Relaxed structures: LiBeAs

Biaxial strain was applied to LiBeAs in the (110) plane. Positive strain is tensile. The atoms and the rest of the lattice relaxed, so that the only stress is the imposed one.

LiBeAs (P4/nmm), relaxed in PBE (VASP):
{"group": "P4/nmm", "origin": 2, "cell": {"a": 3.748, "c": 6.199}, "sites": [["As", "2c", 0.25, 0.25, 0.2244], ["Be", "2a", 0.25, 0.75, 0], ["Li", "2c", 0.25, 0.25, 0.6541]]}

LiBeAs (P4/nmm), +0.75% biaxial strain in the (110) plane, relaxed in PBE (VASP):
{"group": "Cmme", "cell": {"a": 5.262, "b": 5.341, "c": 6.245}, "sites": [["As", "4g", 0, 0.25, 0.2234], ["Be", "4a", 0.25, 0, 0], ["Li", "4g", 0, 0.25, 0.6535]]}

LiBeAs (P4/nmm), +1.5% biaxial strain in the (110) plane, relaxed in PBE (VASP):
{"group": "Cmme", "cell": {"a": 5.224, "b": 5.38, "c": 6.292}, "sites": [["As", "4g", 0, 0.25, 0.2222], ["Be", "4a", 0.25, 0, 0], ["Li", "4g", 0, 0.25, 0.653]]}

LiBeAs (P4/nmm), +2.25% biaxial strain in the (110) plane, relaxed in PBE (VASP):
{"group": "Cmme", "cell": {"a": 5.187, "b": 5.42, "c": 6.338}, "sites": [["As", "4g", 0, 0.25, 0.221], ["Be", "4a", 0.25, 0, 0], ["Li", "4g", 0, 0.25, 0.6524]]}

LiBeAs (P4/nmm), +2.25% biaxial strain in the (110) plane, other dimensions held, relaxed in PBE (VASP):
{"group": "Cmme", "cell": {"a": 5.301, "b": 5.42, "c": 6.338}, "sites": [["As", "4g", 0, 0.25, 0.22], ["Be", "4a", 0.25, 0, 0], ["Li", "4g", 0, 0.25, 0.6532]]}
